Tetragonal Ni2AuCd from first principles

Ni2AuCd was derived from Ni2AuGa (P4/mmm) by replacing Ga by Cd.

r2SCAN: meta-GGA DFT (our DFT code), gave the structure
HSE06: hybrid DFT (our DFT code), relaxed for itself
PBEsol: plane-wave DFT (our DFT code), relaxed for itself

Computing times, on virtual CPUs of a shared AMD EPYC server
Method | k-points | One run
r2SCAN (our DFT code) | 11×11×11 | 48 s on 1 CPU
r2SCAN (VASP) | 11×11×11 | not given
PBEsol (our DFT code) | 11×11×11 | 28 s on 1 CPU
rSCAN (VASP) | 11×11×11 | not given
OFR2 (VASP) | 11×11×11 | not given
HSE06 (our DFT code) | 9×9×9 | 22 s on 6 CPUs
HSE12s (our DFT code) | 9×9×9 | 40 s on 4 CPUs
RPA@r2SCAN (VASP) | n/a | not given
PBEsol+DMFT (w2dynamics) | 18×14×14 | not given
One run is the wall time to compute the 4-atom cell from scratch, at fixed geometry with those k-points, plus any analysis of its bands, orbitals and charges, which differs between methods. The RPA's time for a cell covers about twenty starts of its program, on the primitive cell and several k-meshes, which count as one run. DMFT's k-points and times are for primitive cells, which can have fewer atoms, and one run covers its bands and all the iterations of its loop.

The properties listed below are for a state with no moment on Ni. HSE06 tends to make a metal's bands too wide and its moments too large, so a GGA is often nearer to measurement. The density of states is a broadened average over interpolated bands, and can be 20% or more from the value at the Fermi level itself. A review of the runs doubts the density of states from PBEsol (our DFT code), r2SCAN (our DFT code), rSCAN (VASP) and OFR2 (VASP), as the average over energy may be far from the value at the Fermi level itself, and can even change the other way.

The crystal is tetragonal (P4/mmm). Its primitive cell in extended XYZ format, in Å:
4
Lattice="-4.0795 0 0 0 -4.0795 0 0 0 3.4152" pbc="T T T"
Ni 0 -2.04 1.708
Ni -2.04 0 1.708
Cd -2.04 -2.04 0
Au 0 0 0

Property | Method and value
Formation energy (eV/atom) | r2SCAN gives 0.063, HSE06 gives 0.076, PBEsol gives 0.021
Volume per atom (Å³) | r2SCAN gives 14.21, HSE06 gives 14.31, PBEsol gives 13.95
Bulk modulus (GPa) | HSE06 gives 145, PBEsol gives 166
Density of states at E_F (states/eV per atom) | r2SCAN gives 0.90, HSE06 gives 0.30, PBEsol gives 0.89
Shear modulus (GPa) | PBEsol gives 45
Debye temperature from elasticity (K) | PBEsol gives 262

It has no band gap in r2SCAN, and the states at the Fermi level are mainly Ni d. It has none in HSE06 or HSE12s either. The machine-learned potential SevenNet-0 has no result, as it relaxes the crystal to another structure. Dynamical mean-field theory (PBEsol+DMFT in w2dynamics; U = 8.5 eV and J = 0.93 eV on Ni d) describes the paramagnet at 600 K. Such results depend on U and J. The paramagnet is a Fermi liquid. It has a mass enhancement of 1.9 and no large unscreened d moment.

At 0 K, r2SCAN finds no imaginary vibration at the zone centre. In r2SCAN it is unstable against its elements. The RPA's numerical error is about 5 meV per atom in a crystal with a clear gap and 15 in one without, or at times three times that, so it doesn't resolve smaller differences. Its formation energies count from magnetic elements whose own energies can be 0.1 to 0.2 eV per atom off. In RPA@r2SCAN (VASP), at the r2SCAN geometry, this crystal's formation energy from the elements is −0.004 eV/atom.